Relaxed structures: In4AlAs3Sb2

In In4AlAs3Sb2, every As atom was replaced by N or P. Each began in the structure of In4AlAs3Sb2, and the atoms and the lattice relaxed within its symmetry.

In4AlAs3Sb2 (Imm2), relaxed in HISS (our DFT code):
{"group": "Imm2", "cell": {"a": 4.352, "b": 4.368, "c": 30.758}, "sites": [["Al", "2a", 0, 0, 0.0584], ["As", "2b", 0, 0.5, 0.1976], ["As", "2b", 0, 0.5, 0.6002], ["As", "2b", 0, 0.5, 0.7944], ["In", "2a", 0, 0, 0.2458], ["In", "2a", 0, 0, 0.4537], ["In", "2a", 0, 0, 0.6491], ["In", "2a", 0, 0, 0.8429], ["Sb", "2b", 0, 0.5, 0.0095], ["Sb", "2b", 0, 0.5, 0.3985]]}

In4AlAs3Sb2 (Imm2), relaxed in LDA (CP2K):
{"group": "Imm2", "cell": {"a": 4.337, "b": 4.354, "c": 30.559}, "sites": [["Al", "2b", 0, 0.5, 0.0583], ["As", "2a", 0, 0, 0.1975], ["As", "2a", 0, 0, 0.5998], ["As", "2a", 0, 0, 0.7945], ["In", "2b", 0, 0.5, 0.2458], ["In", "2b", 0, 0.5, 0.4538], ["In", "2b", 0, 0.5, 0.6489], ["In", "2b", 0, 0.5, 0.843], ["Sb", "2a", 0, 0, 0.0097], ["Sb", "2a", 0, 0, 0.3987]]}

In4AlN3Sb2 (Imm2), unstable to distortion according to a learned potential, relaxed in HISS (our DFT code):
{"group": "Imm2", "cell": {"a": 3.312, "b": 3.447, "c": 36.11}, "sites": [["Al", "2b", 0, 0.5, 0.0979], ["In", "2b", 0, 0.5, 0.2323], ["In", "2b", 0, 0.5, 0.455], ["In", "2b", 0, 0.5, 0.6608], ["In", "2b", 0, 0.5, 0.8041], ["N", "2a", 0, 0, 0.197], ["N", "2a", 0, 0, 0.6246], ["N", "2a", 0, 0, 0.7689], ["Sb", "2a", 0, 0, 0.0401], ["Sb", "2a", 0, 0, 0.3694]]}

In4AlP3Sb2 (Imm2), relaxed in HISS (our DFT code):
{"group": "Imm2", "cell": {"a": 4.259, "b": 4.283, "c": 30.153}, "sites": [["Al", "2a", 0, 0, 0.0624], ["In", "2a", 0, 0, 0.2444], ["In", "2a", 0, 0, 0.4538], ["In", "2a", 0, 0, 0.6504], ["In", "2a", 0, 0, 0.8387], ["P", "2b", 0, 0.5, 0.1975], ["P", "2b", 0, 0.5, 0.6028], ["P", "2b", 0, 0.5, 0.7917], ["Sb", "2b", 0, 0.5, 0.0117], ["Sb", "2b", 0, 0.5, 0.3966]]}

In4AlP3Sb2 (Imm2), relaxed in LDA (CP2K):
{"group": "Imm2", "cell": {"a": 4.244, "b": 4.268, "c": 29.927}, "sites": [["Al", "2b", 0, 0.5, 0.0625], ["In", "2b", 0, 0.5, 0.2443], ["In", "2b", 0, 0.5, 0.4539], ["In", "2b", 0, 0.5, 0.6502], ["In", "2b", 0, 0.5, 0.8388], ["P", "2a", 0, 0, 0.1974], ["P", "2a", 0, 0, 0.6025], ["P", "2a", 0, 0, 0.7917], ["Sb", "2a", 0, 0, 0.012], ["Sb", "2a", 0, 0, 0.3967]]}

In4AlP3Sb2 (Imm2), held on the lattice of In4AlAs3Sb2, relaxed in HISS (our DFT code):
{"group": "Imm2", "cell": {"a": 4.353, "b": 4.368, "c": 30.758}, "sites": [["Al", "2a", 0, 0, 0.0622], ["In", "2a", 0, 0, 0.2445], ["In", "2a", 0, 0, 0.4537], ["In", "2a", 0, 0, 0.6505], ["In", "2a", 0, 0, 0.839], ["P", "2b", 0, 0.5, 0.1976], ["P", "2b", 0, 0.5, 0.6029], ["P", "2b", 0, 0.5, 0.7917], ["Sb", "2b", 0, 0.5, 0.0114], ["Sb", "2b", 0, 0.5, 0.3965]]}
